Relaxed structures: Li4NbO4

Biaxial strain was applied to Li4NbO4 in the (001) plane. Positive strain is tensile. Indices refer to the conventional cell of the ordered crystal (I4/m). The atoms and the rest of the lattice relaxed, so that the only stress is the imposed one.

Li4NbO4 (I4/m), unstable to distortion according to a learned potential, relaxed in PBEsol (VASP):
{"group": "I4/m", "cell": {"a": 7.634, "c": 3.257}, "sites": [["Li", "8h", 0.1571, 0.334, 0], ["Nb", "2a", 0, 0, 0], ["O", "8h", 0.0797, 0.7594, 0]]}

Li4NbO4 (I4/m), +1% biaxial strain in the (001) plane, relaxed in PBEsol (VASP):
{"group": "I4/m", "cell": {"a": 7.71, "c": 3.23}, "sites": [["Li", "8h", 0.1564, 0.332, 0], ["Nb", "2a", 0, 0, 0], ["O", "8h", 0.0794, 0.7614, 0]]}

Li4NbO4 (I4/m), +2% biaxial strain in the (001) plane, relaxed in PBEsol (VASP):
{"group": "I4/m", "cell": {"a": 7.786, "c": 3.206}, "sites": [["Li", "8h", 0.1558, 0.3301, 0], ["Nb", "2a", 0, 0, 0], ["O", "8h", 0.0791, 0.7635, 0]]}

Li4NbO4 (I4/m), +3% biaxial strain in the (001) plane, relaxed in PBEsol (VASP):
{"group": "I4/m", "cell": {"a": 7.863, "c": 3.185}, "sites": [["Li", "8h", 0.1553, 0.3284, 0], ["Nb", "2a", 0, 0, 0], ["O", "8h", 0.0789, 0.7655, 0]]}

Li4NbO4 (I4/m), +3% biaxial strain in the (001) plane, other dimensions held, relaxed in PBEsol (VASP):
{"group": "I4/m", "cell": {"a": 7.863, "c": 3.257}, "sites": [["Li", "8h", 0.1568, 0.3293, 0], ["Nb", "2a", 0, 0, 0], ["O", "8h", 0.0791, 0.7653, 0]]}
